Relaxed structures: HfSSe

Biaxial strain was applied to a sheet of HfSSe in its plane. Positive strain is tensile. Only the atoms relaxed in the strained cells.

A sheet of HfSSe, -1% biaxial strain in its plane, relaxed in PBEsol (VASP):
3
Lattice="3.6121 0 0 -1.8061 3.1282 0 0 0 15.6617" pbc="T T F"
Se 0 0 6.295
Hf 0 2.085 7.931
S 1.806 1.043 9.338

A sheet of HfSSe, -0.5% biaxial strain in its plane, relaxed in PBEsol (VASP):
3
Lattice="3.6304 0 0 -1.8152 3.144 0 0 0 15.6617" pbc="T T F"
Se 0 0 6.303
Hf 0 2.096 7.932
S 1.815 1.048 9.33

A sheet of HfSSe, +0.5% biaxial strain in its plane, relaxed in PBEsol (VASP):
3
Lattice="3.6669 0 0 -1.8334 3.1756 0 0 0 15.6617" pbc="T T F"
Se 0 0 6.319
Hf 0 2.117 7.933
S 1.833 1.059 9.313

A sheet of HfSSe, +1% biaxial strain in its plane, relaxed in PBEsol (VASP):
3
Lattice="3.6851 0 0 -1.8426 3.1914 0 0 0 15.6617" pbc="T T F"
Se 0 0 6.327
Hf 0 2.128 7.933
S 1.843 1.064 9.304
